Crystal record: NbAl2Mo3N6 (P3m1)

This crystal was derived from HfTi2Mo3N6 (P3m1; itself made from TiN by substitution) by replacing Hf by Nb, then replacing Ti by Al.

The DFT code relaxed the cell in PBE, with the DFT code's soft PAW datasets, plane waves to 420 eV, Gaussian smearing of 0.1 eV. A copy was also relaxed with the machine-learned potential PET-OMat-S.

Computing times, on virtual CPUs of a shared Intel Xeon (Granite Rapids) server
Method | k-points | One run
PBE | 11×11×2 | 78 s on 1 CPU
r2SCAN | 11×11×2 | 35 s on 1 CPU
PET-OMat-S | n/a | under 1 s on 1 CPU
One run is the wall time to compute the 12-atom cell from scratch, at fixed geometry with those k-points, plus any analysis of its bands, orbitals and charges, which differs between methods.

A machine-learned potential finds that this structure, once disturbed, distorts and gains at least 57 meV per atom. The density of states is a broadened average over interpolated bands, and can be 20% or more from the value at the Fermi level itself.

The crystal is trigonal (P3m1). Its primitive cell in POSCAR format:
NbAl2Mo3N6
1.0
2.873 0 0
-1.4365 2.4881 0
0 0 16.1698
N Al Mo Nb
6 2 3 1
Direct
0.6667 0.3333 0.0722
0 0 0.2504
0.3333 0.6667 0.429
0.6667 0.3333 0.5703
0 0 0.7473
0.3333 0.6667 0.9308
0 0 0
0 0 0.5003
0.3333 0.6667 0.1612
0.6667 0.3333 0.3396
0.3333 0.6667 0.6612
0.6667 0.3333 0.8375

Method | Formation energy (eV/atom) | Volume per atom (Å³) | Bulk modulus (GPa) | Density of states within 0.4 eV of E_F (states/eV per atom)
PBE | −0.614 | 9.63 | n/a | 0.39
PET-OMat-S | −0.678 | 9.66 | 293 | n/a

It has no band gap in PBE, and the states at the Fermi level are mainly Mo d.

At 0 K, PET-OMat-S finds it unstable, with imaginary vibration in a supercell of 48 atoms (down to 274i cm⁻¹).